Relaxed structures: BeCdHgTe3

Films of BeCdHgTe3 with (010) faces were cut to different thicknesses. Each has the bulk's composition, and bare surfaces. Indices refer to the conventional cell of the ordered crystal (Cm). The in-plane lattice was held at the bulk's, and all atoms relaxed.

The (010) surface of BeCdHgTe3 (Cm), 4.3 Å film, relaxed in HSE06:
12
Lattice="13.1786 -0.0002 0 -0.0056 6.3218 0 0 0 15.1712" pbc="T T F"
Te 4.385 1.502 6.336
Te 9.031 1.968 6.268
Te 12.936 1.966 6.281
Be 10.981 2.939 7.243
Hg 2.181 2.934 7.253
Cd 6.599 2.914 7.253
Cd 0.007 6.075 7.918
Be 4.389 6.1 7.928
Hg 8.768 6.095 7.918
Te 10.971 4.663 8.835
Te 2.439 5.129 8.904
Te 6.344 5.127 8.89

The (010) surface of BeCdHgTe3 (Cm), 4.3 Å film, relaxed in PBEsol:
12
Lattice="13.0618 -0.0002 0 -0.0055 6.2664 0 0 0 15.1712" pbc="T T F"
Te 4.351 1.5 6.327
Te 12.818 1.941 6.271
Te 8.949 1.952 6.255
Hg 2.154 2.907 7.263
Cd 6.548 2.884 7.264
Be 10.883 2.914 7.254
Cd 0.014 6.018 7.907
Be 4.35 6.047 7.917
Hg 8.683 6.041 7.909
Te 10.879 4.633 8.844
Te 2.415 5.085 8.916
Te 6.284 5.074 8.9

The (010) surface of BeCdHgTe3 (Cm), 4.3 Å film, relaxed in r2SCAN:
12
Lattice="13.2003 -0.0035 0 -0.0072 6.3351 0 0 0 15.1712" pbc="T T F"
Te 9.037 1.978 6.249
Te 4.395 1.509 6.349
Te 12.961 1.964 6.269
Be 10.999 2.94 7.231
Hg 2.178 2.939 7.275
Cd 6.615 2.912 7.272
Cd 0.012 6.081 7.9
Be 4.395 6.109 7.94
Hg 8.775 6.105 7.896
Te 10.991 4.674 8.822
Te 2.433 5.148 8.922
Te 6.357 5.133 8.902

The (010) surface of BeCdHgTe3 (Cm), 6.5 Å film, relaxed in HSE06:
18
Lattice="13.1786 -0.0002 0 -0.0056 6.3218 0 0 0 17.3424" pbc="T T F"
Te 9.062 1.752 6.233
Te 12.899 1.75 6.253
Te 4.4 1.334 6.496
Hg 2.144 2.884 6.932
Cd 6.634 2.928 6.898
Be 10.982 2.898 7.023
Be 4.4 0.197 8.671
Cd 13.096 0.24 8.671
Hg 8.85 0.325 8.671
Te 10.96 4.625 8.671
Te 2.358 5.095 8.671
Te 6.434 5.094 8.671
Be 10.982 2.898 10.319
Hg 2.144 2.884 10.41
Cd 6.634 2.928 10.444
Te 4.4 1.334 10.847
Te 9.062 1.752 11.109
Te 12.899 1.75 11.089

The (010) surface of BeCdHgTe3 (Cm), 6.5 Å film, relaxed in PBEsol:
18
Lattice="13.0618 -0.0002 0 -0.0055 6.2664 0 0 0 17.3424" pbc="T T F"
Te 8.98 1.73 6.23
Te 12.781 1.724 6.259
Te 4.365 1.308 6.499
Hg 2.124 2.848 6.981
Cd 6.581 2.879 6.954
Be 10.881 2.874 7.051
Be 4.364 0.203 8.671
Cd 12.975 0.269 8.671
Hg 8.774 0.352 8.671
Te 10.863 4.615 8.671
Te 2.327 5.072 8.671
Te 6.384 5.06 8.671
Be 10.881 2.874 10.292
Hg 2.124 2.848 10.362
Cd 6.581 2.879 10.388
Te 4.365 1.308 10.843
Te 8.98 1.73 11.113
Te 12.781 1.724 11.084

The (010) surface of BeCdHgTe3 (Cm), 6.5 Å film, relaxed in r2SCAN:
18
Lattice="13.2003 -0.0035 0 -0.0072 6.3351 0 0 0 17.3424" pbc="T T F"
Te 12.919 1.743 6.248
Te 9.072 1.755 6.216
Te 4.412 1.339 6.489
Cd 6.65 2.921 6.924
Hg 2.144 2.878 6.959
Be 10.999 2.899 7.019
Be 4.411 0.2 8.671
Cd 13.109 0.243 8.671
Hg 8.865 0.353 8.671
Te 10.974 4.632 8.671
Te 2.352 5.12 8.671
Te 6.451 5.106 8.671
Be 10.999 2.899 10.324
Hg 2.144 2.878 10.383
Cd 6.65 2.921 10.418
Te 4.412 1.339 10.853
Te 12.919 1.743 11.094
Te 9.072 1.755 11.127

The (010) surface of BeCdHgTe3 (Cm), 8.7 Å film, relaxed in HSE06:
24
Lattice="13.1786 -0.0002 0 -0.0056 6.3218 0 0 0 19.5137" pbc="T T F"
Te 9.076 1.792 6.205
Te 12.887 1.805 6.201
Te 4.397 1.286 6.464
Hg 2.157 2.819 6.993
Cd 6.628 2.837 7.001
Be 10.981 2.881 7.12
Hg 8.849 0.16 8.478
Cd 13.112 0.153 8.473
Be 4.391 0.096 8.572
Te 2.367 5.023 8.687
Te 6.406 5.018 8.706
Te 10.976 4.578 8.803
Te 4.39 1.417 10.71
Te 8.96 1.862 10.827
Te 12.998 1.857 10.807
Be 10.978 3.257 10.941
Hg 2.257 3.321 11.036
Cd 6.52 3.313 11.04
Be 4.389 6.042 12.394
Cd 0.035 5.998 12.513
Hg 8.744 5.98 12.521
Te 10.983 4.447 13.049
Te 2.484 4.953 13.308
Te 6.294 4.966 13.312

The (010) surface of BeCdHgTe3 (Cm), 8.7 Å film, relaxed in PBEsol:
24
Lattice="13.0618 -0.0002 0 -0.0055 6.2664 0 0 0 19.5137" pbc="T T F"
Te 8.995 1.761 6.217
Te 12.766 1.772 6.216
Te 4.365 1.268 6.467
Hg 2.134 2.778 7.037
Cd 6.58 2.789 7.06
Be 10.88 2.847 7.157
Hg 8.771 0.179 8.511
Cd 12.99 0.169 8.493
Be 4.355 0.111 8.577
Te 2.34 4.995 8.688
Te 6.35 4.978 8.717
Te 10.881 4.552 8.821
Te 4.353 1.419 10.692
Te 12.884 1.845 10.797
Te 8.874 1.862 10.825
Be 10.883 3.244 10.937
Hg 2.237 3.312 11.003
Cd 6.456 3.302 11.021
Be 4.346 5.98 12.357
Cd 0.046 5.922 12.454
Hg 8.663 5.911 12.477
Te 10.893 4.401 13.047
Te 2.462 4.894 13.297
Te 6.232 4.905 13.298

The (010) surface of BeCdHgTe3 (Cm), 8.7 Å film, relaxed in r2SCAN:
24
Lattice="13.2003 -0.0035 0 -0.0072 6.3351 0 0 0 19.5137" pbc="T T F"
Te 9.083 1.796 6.186
Te 12.908 1.801 6.188
Te 4.41 1.289 6.462
Hg 2.158 2.809 7.02
Cd 6.644 2.826 7.034
Be 10.997 2.882 7.106
Hg 8.865 0.169 8.473
Cd 13.13 0.157 8.466
Be 4.4 0.097 8.574
Te 2.362 5.042 8.689
Te 6.418 5.024 8.714
Te 10.996 4.59 8.79
Te 4.4 1.424 10.723
Te 8.966 1.873 10.825
Te 13.022 1.855 10.799
Be 10.996 3.263 10.94
Hg 2.261 3.338 11.04
Cd 6.526 3.326 11.048
Be 4.393 6.052 12.407
Cd 0.041 5.995 12.48
Hg 8.754 5.975 12.494
Te 11.006 4.455 13.052
Te 2.479 4.966 13.327
Te 6.305 4.97 13.326

The (010) surface of BeCdHgTe3 (Cm), 10.9 Å film, relaxed in HSE06:
30
Lattice="13.1786 -0.0002 0 -0.0056 6.3218 0 0 0 21.6849" pbc="T T F"
Te 9.075 1.752 6.191
Te 12.886 1.754 6.203
Te 4.395 1.266 6.541
Hg 2.142 2.799 6.965
Cd 6.637 2.827 6.957
Be 10.98 2.842 7.092
Hg 8.874 0.145 8.495
Cd 13.098 0.133 8.514
Te 2.365 5.026 8.63
Te 6.414 5.028 8.633
Be 4.392 0.101 8.677
Te 10.978 4.546 8.763
Te 4.391 1.382 10.842
Te 8.99 1.787 10.842
Te 12.961 1.786 10.842
Be 10.973 3.211 10.842
Hg 2.22 3.254 10.842
Cd 6.558 3.26 10.842
Te 10.978 4.546 12.922
Be 4.392 0.101 13.008
Te 2.365 5.026 13.055
Te 6.414 5.028 13.052
Hg 8.874 0.145 13.19
Cd 13.098 0.133 13.171
Be 10.98 2.842 14.593
Hg 2.142 2.799 14.72
Cd 6.637 2.827 14.728
Te 4.395 1.266 15.144
Te 9.075 1.752 15.494
Te 12.886 1.754 15.482

The (010) surface of BeCdHgTe3 (Cm), 10.9 Å film, relaxed in PBEsol:
30
Lattice="13.0618 -0.0002 0 -0.0055 6.2664 0 0 0 21.6849" pbc="T T F"
Te 8.991 1.728 6.202
Te 12.769 1.721 6.224
Te 4.363 1.238 6.565
Hg 2.122 2.757 7.026
Cd 6.585 2.778 7.03
Be 10.879 2.806 7.131
Cd 12.98 0.148 8.533
Hg 8.797 0.161 8.516
Te 2.336 4.993 8.649
Be 4.354 0.107 8.701
Te 6.362 4.987 8.655
Te 10.884 4.522 8.777
Te 4.354 1.378 10.842
Te 8.909 1.783 10.842
Te 12.839 1.771 10.842
Hg 2.194 3.23 10.842
Cd 6.499 3.235 10.842
Be 10.876 3.205 10.842
Te 10.884 4.522 12.907
Be 4.354 0.107 12.983
Te 2.336 4.993 13.036
Te 6.362 4.987 13.03
Cd 12.98 0.148 13.152
Hg 8.797 0.161 13.169
Be 10.879 2.806 14.554
Hg 2.122 2.757 14.658
Cd 6.585 2.778 14.655
Te 4.363 1.238 15.119
Te 8.991 1.728 15.483
Te 12.769 1.721 15.461

The (010) surface of BeCdHgTe3 (Cm), 10.9 Å film, relaxed in r2SCAN:
30
Lattice="13.2003 -0.0035 0 -0.0072 6.3351 0 0 0 21.6849" pbc="T T F"
Te 12.907 1.746 6.195
Te 9.082 1.757 6.172
Te 4.407 1.271 6.53
Hg 2.141 2.789 6.992
Cd 6.652 2.816 6.986
Be 10.995 2.841 7.081
Cd 13.117 0.135 8.512
Hg 8.894 0.152 8.486
Te 2.36 5.046 8.629
Te 6.428 5.036 8.633
Be 4.4 0.103 8.669
Te 10.998 4.555 8.753
Te 4.403 1.391 10.842
Te 8.998 1.793 10.842
Te 12.981 1.782 10.842
Be 10.989 3.218 10.842
Hg 2.225 3.26 10.842
Cd 6.567 3.269 10.842
Te 10.998 4.555 12.932
Be 4.4 0.103 13.015
Te 2.36 5.046 13.056
Te 6.428 5.036 13.052
Cd 13.117 0.135 13.173
Hg 8.894 0.152 13.199
Be 10.995 2.841 14.604
Hg 2.141 2.789 14.693
Cd 6.652 2.816 14.699
Te 4.407 1.271 15.154
Te 12.907 1.746 15.49
Te 9.082 1.757 15.513
